Relaxed structures: KBaBi

Films of KBaBi were cut with (10-10) or (11-20) faces. Each has the bulk's composition, and bare surfaces. The in-plane lattice was held at the bulk's, and all atoms relaxed.

KBaBi (P63/mmc), relaxed in PBEsol:
{"group": "P6_3/mmc", "cell": {"a": 6.057, "c": 7.415}, "sites": [["Ba", "2c", "1/3", "2/3", 0.25], ["Bi", "2d", "1/3", "2/3", 0.75], ["K", "2a", 0, 0, 0]]}

KBaBi (P63/mmc), relaxed in r2SCAN+SOC:
{"group": "P6_3/mmc", "cell": {"a": 6.126, "c": 7.558}, "sites": [["Ba", "2c", "1/3", "2/3", 0.25], ["Bi", "2d", "1/3", "2/3", 0.75], ["K", "2a", 0, 0, 0]]}

The (10-10) surface of KBaBi (P63/mmc), 10.5 Å film, relaxed in r2SCAN:
12
Lattice="6.1257 0 0 0 7.5638 0 0 0 21.7447" pbc="T T F"
Ba 0 1.891 6.407
Bi 0 5.673 6.645
K 3.063 3.991 8.173
K 3.063 7.355 8.173
Bi 0 1.891 9.836
Ba 0 5.673 10.124
Ba 3.063 1.891 11.62
Bi 3.063 5.673 11.909
K 0 0.209 13.572
K 0 3.573 13.572
Bi 3.063 1.891 15.1
Ba 3.063 5.673 15.338

The (10-10) surface of KBaBi (P63/mmc), 10.5 Å film, relaxed in PBEsol:
12
Lattice="6.0567 0 0 0 7.415 0 0 0 21.7447" pbc="T T F"
Ba 0 1.854 6.43
Bi 0 5.561 6.701
K 3.028 3.884 8.177
K 3.028 7.238 8.177
Bi 0 1.854 9.829
Ba 0 5.561 10.134
Ba 3.028 1.854 11.61
Bi 3.028 5.561 11.916
K 0 0.177 13.568
K 0 3.531 13.568
Bi 3.028 1.854 15.044
Ba 3.028 5.561 15.315

The (10-10) surface of KBaBi (P63/mmc), 10.5 Å film, relaxed in r2SCAN+SOC:
12
Lattice="6.1262 0 0 0 7.5583 0 0 0 21.7447" pbc="T T F"
Ba 0 1.89 6.401
Bi 0 5.669 6.644
K 3.063 3.971 8.098
K 3.063 7.366 8.098
Bi 0 1.89 9.835
Ba 0 5.669 10.134
Ba 3.063 1.89 11.611
Bi 3.063 5.669 11.909
K 0 0.192 13.646
K 0 3.587 13.646
Bi 3.063 1.89 15.101
Ba 3.063 5.669 15.344

The (11-20) surface of KBaBi (P63/mmc), 12.1 Å film, relaxed in r2SCAN:
24
Lattice="7.5638 0 0 0 10.61 0 0 0 22.0877" pbc="T T F"
Ba 5.673 1.468 6.277
Ba 1.891 9.142 6.277
Bi 1.891 1.943 6.476
Bi 5.673 8.667 6.476
K 0 5.305 6.643
K 3.782 5.305 6.643
Bi 5.673 3.474 9.393
Bi 1.891 7.136 9.393
K 0 0 9.512
K 3.782 0 9.512
Ba 1.891 3.549 9.577
Ba 5.673 7.061 9.577
Ba 5.673 1.756 12.511
Ba 1.891 8.854 12.511
K 0 5.305 12.575
K 3.782 5.305 12.575
Bi 1.891 1.831 12.695
Bi 5.673 8.779 12.695
K 0 0 15.445
K 3.782 0 15.445
Bi 5.673 3.362 15.612
Bi 1.891 7.248 15.612
Ba 1.891 3.837 15.811
Ba 5.673 6.773 15.811

The (11-20) surface of KBaBi (P63/mmc), 12.1 Å film, relaxed in PBEsol:
24
Lattice="7.415 0 0 0 10.4905 0 0 0 22.0877" pbc="T T F"
Ba 5.561 1.484 6.33
Ba 1.854 9.006 6.33
Bi 1.854 1.889 6.571
K 0 5.245 6.629
K 3.708 5.245 6.629
Bi 5.561 8.601 6.571
Bi 5.561 3.441 9.41
Bi 1.854 7.049 9.41
K 0 0 9.52
K 3.708 0 9.52
Ba 1.854 3.516 9.591
Ba 5.561 6.974 9.591
Ba 5.561 1.729 12.497
Ba 1.854 8.761 12.497
K 0 5.245 12.568
K 3.708 5.245 12.568
Bi 1.854 1.804 12.678
Bi 5.561 8.686 12.678
K 0 0 15.459
K 3.708 0 15.459
Bi 5.561 3.356 15.516
Bi 1.854 7.134 15.516
Ba 1.854 3.761 15.758
Ba 5.561 6.73 15.758

The (11-20) surface of KBaBi (P63/mmc), 12.1 Å film, relaxed in r2SCAN+SOC:
24
Lattice="7.5583 0 0 0 10.6109 0 0 0 22.0877" pbc="T T F"
Ba 5.669 1.471 6.282
Ba 1.89 9.14 6.282
Bi 1.89 1.941 6.479
Bi 5.669 8.67 6.479
K 0 5.305 6.616
K 3.779 5.305 6.616
Bi 5.669 3.475 9.393
Bi 1.89 7.136 9.393
K 0 0 9.516
K 3.779 0 9.516
Ba 1.89 3.55 9.573
Ba 5.669 7.061 9.573
Ba 5.669 1.755 12.515
Ba 1.89 8.855 12.515
K 0 5.305 12.571
K 3.779 5.305 12.571
Bi 1.89 1.83 12.695
Bi 5.669 8.781 12.695
K 0 0 15.472
K 3.779 0 15.472
Bi 5.669 3.364 15.609
Bi 1.89 7.247 15.609
Ba 1.89 3.834 15.806
Ba 5.669 6.777 15.806
